Relaxed structures: In2Al3As5

Films of In2Al3As5 with (11-20) faces were cut to different thicknesses. Each has the bulk's composition, and bare surfaces. Indices refer to the conventional cell of the ordered crystal (R3m). On the cubic axes of the simpler crystal in which Al and In aren't told apart, (11-20) is of the type {110}. The in-plane lattice was held at the bulk's, and all atoms relaxed.

The (11-20) surface of In2Al3As5 (R3m), 4.1 Å film, relaxed in PBEsol (VASP):
20
Lattice="17.0457 0.0005 0 -1.001 7.0839 0 0 0 15.0653" pbc="T T F"
As 15.781 1.207 6.123
As 8.737 2.579 6.119
As 1.962 4.138 6.325
As 11.954 5.523 6.316
As 4.887 6.877 6.352
Al 13.707 0.576 7.248
Al 6.662 1.938 7.234
In -0.36 3.375 7.266
In 9.635 4.751 7.261
Al 2.748 6.229 7.318
Al 3.248 2.687 7.747
In 10.136 1.209 7.804
Al 13.206 4.118 7.817
Al 6.161 5.48 7.831
In -0.861 6.917 7.799
As 2.463 0.596 8.741
As 12.455 1.981 8.749
As 5.387 3.335 8.713
As 15.281 4.749 8.943
As 8.236 6.121 8.946

The (11-20) surface of In2Al3As5 (R3m), 6.2 Å film, relaxed in PBEsol (VASP):
30
Lattice="17.0457 0.0005 0 -1.001 7.0839 0 0 0 17.1306" pbc="T T F"
As 15.951 0.987 6.143
As 8.904 2.363 6.141
As 2.204 3.94 6.339
As 12.143 5.344 6.33
As 5.007 6.74 6.351
In -0.315 3.385 6.798
In 9.629 4.78 6.794
Al 13.693 0.562 6.953
Al 6.646 1.94 6.95
Al 2.722 6.233 6.997
In 16.832 0.208 8.565
As 2.445 0.575 8.565
In 9.792 1.596 8.565
As 12.457 1.979 8.565
Al 2.932 3.06 8.565
As 5.416 3.353 8.565
Al 12.844 4.484 8.565
As 15.312 4.718 8.565
Al 5.76 5.857 8.565
As 8.223 6.116 8.565
Al 2.722 6.233 10.133
Al 13.693 0.562 10.178
Al 6.646 1.94 10.18
In -0.315 3.385 10.332
In 9.629 4.78 10.337
As 2.204 3.94 10.792
As 12.143 5.344 10.8
As 5.007 6.74 10.78
As 15.951 0.987 10.988
As 8.904 2.363 10.99

The (11-20) surface of In2Al3As5 (R3m), 8.3 Å film, relaxed in PBEsol (VASP):
40
Lattice="17.0457 0.0005 0 -1.001 7.0839 0 0 0 19.1959" pbc="T T F"
As 15.952 1.003 6.057
As 8.855 2.39 6.055
As 2.18 3.949 6.349
As 12.145 5.338 6.339
As 5.035 6.73 6.377
In -0.302 3.329 6.929
In 9.665 4.714 6.916
Al 13.772 0.513 7.052
Al 6.686 1.902 7.071
Al 2.796 6.179 7.145
In 16.955 0.119 8.346
In 9.897 1.504 8.326
Al 2.965 2.985 8.475
Al 12.902 4.391 8.481
Al 5.863 5.771 8.487
As 2.517 0.523 8.645
As 12.509 1.914 8.612
As 5.429 3.303 8.636
As 15.346 4.68 8.649
As 8.301 6.065 8.657
As 15.846 1.138 10.547
As 8.802 2.523 10.539
As 2.017 4.065 10.551
As 12.009 5.456 10.584
As 4.928 6.845 10.56
Al 13.402 0.85 10.715
Al 6.364 2.229 10.709
Al 2.465 6.527 10.721
In 16.455 3.66 10.85
In 9.397 5.046 10.87
Al 3.297 2.637 12.051
Al 13.272 4.055 12.144
Al 6.185 5.444 12.125
In 10.165 1.172 12.28
In -0.802 6.871 12.267
As 2.68 0.407 12.847
As 5.536 3.188 12.819
As 12.646 1.796 12.857
As 15.452 4.545 13.139
As 8.355 5.931 13.141
